Relaxed structures: Zr3TiO8

In Zr3TiO8, every O atom was replaced by S or Se. Each began in the structure of Zr3TiO8, and the atoms and the lattice relaxed within its symmetry.

Zr3TiO8 (Pmm2), unstable to distortion according to a learned potential, relaxed in r2SCAN:
{"group": "Pmm2", "cell": {"a": 3.549, "b": 7.101, "c": 5.243}, "sites": [["O", "1c", 0.5, 0, 0.2046], ["O", "1c", 0.5, 0, 0.7076], ["O", "1d", 0.5, 0.5, 0.1547], ["O", "1d", 0.5, 0.5, 0.6733], ["O", "2g", 0, 0.2508, 0.3089], ["O", "2g", 0, 0.2624, 0.8206], ["Ti", "1b", 0, 0.5, 0.9918], ["Zr", "1a", 0, 0, 0.0082], ["Zr", "2h", 0.5, 0.2501, 0.5004]]}

Zr3TiO8 (Pmm2), unstable to distortion according to a learned potential, relaxed in PBE+U+D3(BJ):
{"group": "Pmm2", "cell": {"a": 3.559, "b": 7.098, "c": 5.225}, "sites": [["O", "1c", 0.5, 0, 0.2035], ["O", "1c", 0.5, 0, 0.7055], ["O", "1d", 0.5, 0.5, 0.1641], ["O", "1d", 0.5, 0.5, 0.6813], ["O", "2g", 0, 0.2528, 0.306], ["O", "2g", 0, 0.2611, 0.8168], ["Ti", "1b", 0, 0.5, 0.9952], ["Zr", "1a", 0, 0, 0.0056], ["Zr", "2h", 0.5, 0.2511, 0.4996]]}

Zr3TiS8 (Pmm2), relaxed in r2SCAN:
{"group": "Pmm2", "cell": {"a": 3.633, "b": 10.006, "c": 8.033}, "sites": [["S", "1c", 0.5, 0, 0.1144], ["S", "1c", 0.5, 0, 0.6673], ["S", "1d", 0.5, 0.5, 0.0789], ["S", "1d", 0.5, 0.5, 0.6693], ["S", "2g", 0, 0.2542, 0.3925], ["S", "2g", 0, 0.2553, 0.842], ["Ti", "1b", 0, 0.5, 0.902], ["Zr", "1a", 0, 0, 0.9164], ["Zr", "2h", 0.5, 0.2513, 0.5913]]}

Zr3TiS8 (Pmm2), relaxed in PBE+U+D3(BJ) (doubtful: it relaxed to a cell whose proportions differ from the given one's by over 8%):
{"group": "Pmm2", "cell": {"a": 3.598, "b": 10.017, "c": 7.445}, "sites": [["S", "1c", 0.5, 0, 0.1388], ["S", "1c", 0.5, 0, 0.6545], ["S", "1d", 0.5, 0.5, 0.1083], ["S", "1d", 0.5, 0.5, 0.663], ["S", "2g", 0, 0.2537, 0.8513], ["S", "2g", 0, 0.2597, 0.3669], ["Ti", "1b", 0, 0.5, 0.9108], ["Zr", "1a", 0, 0, 0.9236], ["Zr", "2h", 0.5, 0.2505, 0.5823]]}

Zr3TiSe8 (Pmm2), relaxed in r2SCAN:
{"group": "Pmm2", "cell": {"a": 3.755, "b": 10.573, "c": 8.332}, "sites": [["Se", "1c", 0.5, 0, 0.1174], ["Se", "1c", 0.5, 0, 0.659], ["Se", "1d", 0.5, 0.5, 0.0873], ["Se", "1d", 0.5, 0.5, 0.6655], ["Se", "2g", 0, 0.2549, 0.8474], ["Se", "2g", 0, 0.2556, 0.3874], ["Ti", "1b", 0, 0.5, 0.9012], ["Zr", "1a", 0, 0, 0.9113], ["Zr", "2h", 0.5, 0.2515, 0.5944]]}

Zr3TiSe8 (Pmm2), relaxed in PBE+U+D3(BJ) (doubtful: it relaxed to a cell whose proportions differ from the given one's by over 8%):
{"group": "Pmm2", "cell": {"a": 3.704, "b": 10.625, "c": 7.696}, "sites": [["Se", "1c", 0.5, 0, 0.1399], ["Se", "1c", 0.5, 0, 0.6393], ["Se", "1d", 0.5, 0.5, 0.1173], ["Se", "1d", 0.5, 0.5, 0.654], ["Se", "2g", 0, 0.2533, 0.8624], ["Se", "2g", 0, 0.2599, 0.3628], ["Ti", "1b", 0, 0.5, 0.9063], ["Zr", "1a", 0, 0, 0.9137], ["Zr", "2h", 0.5, 0.2501, 0.5895]]}
